Relaxed structures: PtBi2

Films of PtBi2 with (100) faces were cut to different thicknesses. Each has the bulk's composition, and bare surfaces. The in-plane lattice was held at the bulk's, and all atoms relaxed.

The (100) surface of PtBi2 (I4/mmm), 5.1 Å film, relaxed in PBE (VASP):
9
Lattice="13.0026 0 0 0 3.4448 0 0 0 16.394" pbc="T T F"
Bi 1.838 1.722 6.695
Pt 6.501 1.722 6.728
Bi 11.165 1.722 6.695
Pt 0 0 8.197
Bi 4.793 0 8.197
Bi 8.21 0 8.197
Bi 1.838 1.722 9.699
Pt 6.501 1.722 9.666
Bi 11.165 1.722 9.699

The (100) surface of PtBi2 (I4/mmm), 6.8 Å film, relaxed in PBE (VASP):
12
Lattice="13.0026 0 0 0 3.4448 0 0 0 18.0909" pbc="T T F"
Pt 6.501 1.722 6.625
Bi 1.618 1.722 6.912
Bi 11.384 1.722 6.912
Bi 4.655 0 7.73
Bi 8.348 0 7.73
Pt 0 0 8.503
Pt 6.501 1.722 9.588
Bi 1.847 1.722 10.361
Bi 11.156 1.722 10.361
Bi 4.883 0 11.179
Bi 8.12 0 11.179
Pt 0 0 11.466

The (100) surface of PtBi2 (I4/mmm), 8.5 Å film, relaxed in PBE (VASP):
15
Lattice="13.0026 0 0 0 3.4448 0 0 0 19.7879" pbc="T T F"
Bi 1.531 1.722 6.54
Bi 11.471 1.722 6.54
Pt 6.501 1.722 6.892
Bi 4.715 0 8.076
Bi 8.288 0 8.076
Pt 0 0 8.417
Bi 1.907 1.722 9.894
Pt 6.501 1.722 9.894
Bi 11.096 1.722 9.894
Pt 0 0 11.371
Bi 4.715 0 11.712
Bi 8.288 0 11.712
Pt 6.501 1.722 12.896
Bi 1.531 1.722 13.248
Bi 11.471 1.722 13.248
